Relaxed structures: P

In a sheet of pure P, one P atom in 32 was replaced by Ge, Sn or Sb. All runs used one cell of 32 atoms, in which the atoms and the in-plane lattice relaxed.

Sn substituting for P in a sheet of P, 1 in 32, relaxed in r2SCAN (VASP):
32
Lattice="-6.5612 -11.3643 0 13.1224 0 0 0 0 14.2782" pbc="T T F"
Sn 1.64 -0.947 5.943
P 0.002 -9.469 6.546
P 3.278 -9.469 6.546
P -1.631 -6.634 6.502
P 1.64 -6.632 6.546
P 4.912 -6.634 6.502
P 8.201 -6.646 6.516
P 6.547 -3.78 6.516
P 9.856 -3.78 6.516
P 8.201 -0.936 6.502
P -3.264 -9.493 6.604
P 6.544 -9.493 6.604
P 0.028 -3.791 6.604
P 3.252 -3.791 6.604
P 4.909 -0.921 6.604
P 11.494 -0.921 6.604
P -3.275 -5.685 7.717
P 6.555 -5.685 7.717
P 8.201 -2.834 7.717
P -3.238 -11.34 7.81
P 6.518 -11.34 7.81
P -1.619 -8.486 7.757
P 1.64 -8.523 7.761
P 4.899 -8.486 7.757
P 8.201 -8.519 7.771
P -0.022 -5.719 7.757
P 3.302 -5.719 7.757
P 1.64 -2.891 7.81
P 4.925 -2.843 7.771
P 11.478 -2.843 7.771
P 6.604 0 7.757
P 9.799 0 7.757

Sn substituting for P in a sheet of P, 1 in 32, relaxed in PBEsol (GPAW):
32
Lattice="-6.4893 -11.2397 0 12.9785 0 0 0 0 14.2782" pbc="T T F"
Sn 1.622 -0.937 5.996
P -0.004 -9.369 6.529
P 3.248 -9.369 6.529
P -1.611 -6.563 6.477
P 1.622 -6.552 6.529
P 4.855 -6.563 6.477
P 8.112 -6.577 6.479
P 6.472 -3.736 6.479
P 9.752 -3.736 6.479
P 8.112 -0.923 6.477
P -3.235 -9.409 6.581
P 6.479 -9.409 6.581
P 0.042 -3.734 6.581
P 3.203 -3.734 6.581
P 4.835 -0.907 6.581
P 11.388 -0.907 6.581
P -3.241 -5.622 7.714
P 6.486 -5.622 7.714
P 8.112 -2.806 7.714
P -1.609 -8.396 7.773
P 1.622 -8.43 7.775
P 4.854 -8.396 7.773
P 8.112 -8.422 7.775
P -0.022 -5.648 7.773
P 3.267 -5.648 7.773
P 4.874 -2.814 7.775
P 11.349 -2.814 7.775
P 6.525 -0.005 7.773
P 9.698 -0.005 7.773
P -3.202 -11.215 7.876
P 6.447 -11.215 7.876
P 1.622 -2.859 7.876

Sb substituting for P in a sheet of P, 1 in 32, relaxed in r2SCAN (VASP):
32
Lattice="-6.5828 -11.4018 0 13.1657 0 0 0 0 14.2782" pbc="T T F"
Sb 1.646 -0.95 6.124
P -3.252 -9.463 6.538
P 6.543 -9.463 6.538
P 8.229 -6.649 6.546
P -0.013 -3.854 6.538
P 3.305 -3.854 6.538
P 6.585 -3.802 6.546
P 9.873 -3.802 6.546
P 4.99 -0.935 6.538
P 11.467 -0.935 6.538
P 0.004 -9.499 6.576
P 3.287 -9.499 6.576
P -1.638 -6.656 6.554
P 1.646 -6.656 6.576
P 4.929 -6.656 6.554
P 8.229 -0.941 6.554
P -3.216 -11.358 7.714
P 6.508 -11.358 7.714
P -4.937 -8.56 7.74
P 1.646 -2.937 7.714
P -1.638 -2.846 7.74
P 4.93 -2.846 7.74
P 1.646 -8.551 7.789
P -1.645 -8.53 7.774
P 4.936 -8.53 7.774
P -3.289 -5.702 7.759
P -0.018 -5.713 7.774
P 3.309 -5.713 7.774
P 6.581 -5.702 7.759
P 8.229 -2.848 7.759
P 6.602 -0.01 7.774
P 9.855 -0.01 7.774

Sb substituting for P in a sheet of P, 1 in 32, relaxed in PBEsol (GPAW):
32
Lattice="-6.5315 -11.3129 0 13.063 0 0 0 0 14.2782" pbc="T T F"
Sb 1.633 -0.943 6.137
P -3.227 -9.393 6.523
P 6.493 -9.393 6.523
P -1.623 -6.605 6.534
P 4.889 -6.605 6.534
P 8.164 -6.598 6.525
P -0.011 -3.822 6.523
P 3.277 -3.822 6.523
P 6.533 -3.772 6.525
P 9.796 -3.772 6.525
P 4.948 -0.927 6.523
P 8.164 -0.932 6.534
P 11.381 -0.927 6.523
P 0.002 -9.426 6.562
P 3.263 -9.426 6.562
P 1.633 -6.602 6.562
P -3.194 -11.271 7.739
P 6.459 -11.271 7.739
P 1.633 -2.911 7.739
P -4.899 -8.494 7.752
P -1.634 -8.463 7.789
P 1.633 -8.485 7.805
P 4.9 -8.463 7.789
P -3.263 -5.658 7.767
P -0.02 -5.666 7.789
P 3.286 -5.666 7.789
P 6.529 -5.658 7.767
P -1.625 -2.824 7.752
P 4.891 -2.824 7.752
P 8.164 -2.825 7.767
P 6.55 -0.012 7.789
P 9.779 -0.012 7.789
